Relaxed structures: Pt5S3Se5Te2

In Pt5S3Se5Te2, one S atom in 9 (site 3 of 3) was replaced by O or As. All runs used one cell of 45 atoms, in which the atoms and the lattice relaxed.

Pt5S3Se5Te2 (P3m1), relaxed in rVV10:
{"group": "P3m1", "cell": {"a": 3.817, "c": 26.168}, "sites": [["Pt", "1b", "1/3", "2/3", 0.0104], ["Pt", "1b", "1/3", "2/3", 0.1971], ["Pt", "1b", "1/3", "2/3", 0.3838], ["Pt", "1b", "1/3", "2/3", 0.5806], ["Pt", "1b", "1/3", "2/3", 0.8234], ["S", "1a", 0, 0, 0.1522], ["S", "1a", 0, 0, 0.3387], ["S", "1a", 0, 0, 0.9655], ["Se", "1a", 0, 0, 0.5284], ["Se", "1c", "2/3", "1/3", 0.06], ["Se", "1c", "2/3", "1/3", 0.2467], ["Se", "1c", "2/3", "1/3", 0.4336], ["Se", "1c", "2/3", "1/3", 0.8754], ["Te", "1a", 0, 0, 0.7653], ["Te", "1c", "2/3", "1/3", 0.6389]]}

O substituting for S (site 3 of 3) in Pt5S3Se5Te2 (P3m1), 1 in 9, relaxed in r2SCAN+D3(BJ):
{"group": "P31m", "cell": {"a": 6.436, "c": 26.27}, "sites": [["O", "1a", 0, 0, 0.9775], ["Pt", "3c", 0, 0.3255, 0.0094], ["Pt", "3c", 0, 0.3334, 0.3812], ["Pt", "3c", 0, 0.3334, 0.5802], ["Pt", "3c", 0, 0.3335, 0.1941], ["Pt", "3c", 0, 0.335, 0.8298], ["S", "1a", 0, 0, 0.1494], ["S", "1a", 0, 0, 0.3368], ["S", "2b", "1/3", "2/3", 0.1501], ["S", "2b", "1/3", "2/3", 0.3369], ["S", "2b", "1/3", "2/3", 0.9657], ["Se", "1a", 0, 0, 0.5289], ["Se", "2b", "1/3", "2/3", 0.5289], ["Se", "3c", 0, 0.6597, 0.0562], ["Se", "3c", 0, 0.6664, 0.2428], ["Se", "3c", 0, 0.6666, 0.4301], ["Se", "3c", 0, 0.6701, 0.8809], ["Te", "1a", 0, 0, 0.7735], ["Te", "2b", "1/3", "2/3", 0.7721], ["Te", "3c", 0, 0.6668, 0.6374]]}

O substituting for S (site 3 of 3) in Pt5S3Se5Te2 (P3m1), 1 in 9, relaxed in rVV10:
{"group": "P31m", "cell": {"a": 6.584, "c": 26.148}, "sites": [["O", "1a", 0, 0, 0.025], ["Pt", "3c", 0, 0.6649, 0.1732], ["Pt", "3c", 0, 0.6664, 0.8049], ["Pt", "3c", 0, 0.6666, 0.4188], ["Pt", "3c", 0, 0.6666, 0.6171], ["Pt", "3c", 0, 0.6741, 0.9915], ["S", "1a", 0, 0, 0.6625], ["S", "1a", 0, 0, 0.8507], ["S", "2b", "1/3", "2/3", 0.0361], ["S", "2b", "1/3", "2/3", 0.6624], ["S", "2b", "1/3", "2/3", 0.8499], ["Se", "1a", 0, 0, 0.4713], ["Se", "2b", "1/3", "2/3", 0.4713], ["Se", "3c", 0, 0.3299, 0.1208], ["Se", "3c", 0, 0.3333, 0.567], ["Se", "3c", 0, 0.3334, 0.755], ["Se", "3c", 0, 0.3388, 0.9435], ["Te", "1a", 0, 0, 0.2308], ["Te", "2b", "1/3", "2/3", 0.2321], ["Te", "3c", 0, 0.3331, 0.3601]]}

As substituting for S (site 3 of 3) in Pt5S3Se5Te2 (P3m1), 1 in 9, relaxed in r2SCAN+D3(BJ):
{"group": "P31m", "cell": {"a": 6.478, "c": 26.093}, "sites": [["As", "1a", 0, 0, 0.9636], ["Pt", "3c", 0, 0.3324, 0.8274], ["Pt", "3c", 0, 0.3333, 0.5799], ["Pt", "3c", 0, 0.3334, 0.3822], ["Pt", "3c", 0, 0.3336, 0.1961], ["Pt", "3c", 0, 0.3373, 0.01], ["S", "1a", 0, 0, 0.1521], ["S", "1a", 0, 0, 0.3381], ["S", "2b", "1/3", "2/3", 0.1518], ["S", "2b", "1/3", "2/3", 0.3381], ["S", "2b", "1/3", "2/3", 0.9665], ["Se", "1a", 0, 0, 0.5287], ["Se", "2b", "1/3", "2/3", 0.5288], ["Se", "3c", 0, 0.6669, 0.4309], ["Se", "3c", 0, 0.6676, 0.2445], ["Se", "3c", 0, 0.6704, 0.8785], ["Se", "3c", 0, 0.6787, 0.0591], ["Te", "1a", 0, 0, 0.7698], ["Te", "2b", "1/3", "2/3", 0.7704], ["Te", "3c", 0, 0.6668, 0.6369]]}

As substituting for S (site 3 of 3) in Pt5S3Se5Te2 (P3m1), 1 in 9, relaxed in rVV10:
{"group": "P31m", "cell": {"a": 6.628, "c": 26.084}, "sites": [["As", "1a", 0, 0, 0.0374], ["Pt", "3c", 0, 0.3322, 0.1769], ["Pt", "3c", 0, 0.3333, 0.4189], ["Pt", "3c", 0, 0.3335, 0.6161], ["Pt", "3c", 0, 0.3338, 0.8028], ["Pt", "3c", 0, 0.3371, 0.9899], ["S", "1a", 0, 0, 0.6612], ["S", "1a", 0, 0, 0.8477], ["S", "2b", "1/3", "2/3", 0.0343], ["S", "2b", "1/3", "2/3", 0.6611], ["S", "2b", "1/3", "2/3", 0.8478], ["Se", "1a", 0, 0, 0.4713], ["Se", "2b", "1/3", "2/3", 0.4712], ["Se", "3c", 0, 0.667, 0.5664], ["Se", "3c", 0, 0.6679, 0.7534], ["Se", "3c", 0, 0.6699, 0.1245], ["Se", "3c", 0, 0.6789, 0.9398], ["Te", "1a", 0, 0, 0.2355], ["Te", "2b", "1/3", "2/3", 0.2347], ["Te", "3c", 0, 0.6669, 0.3608]]}
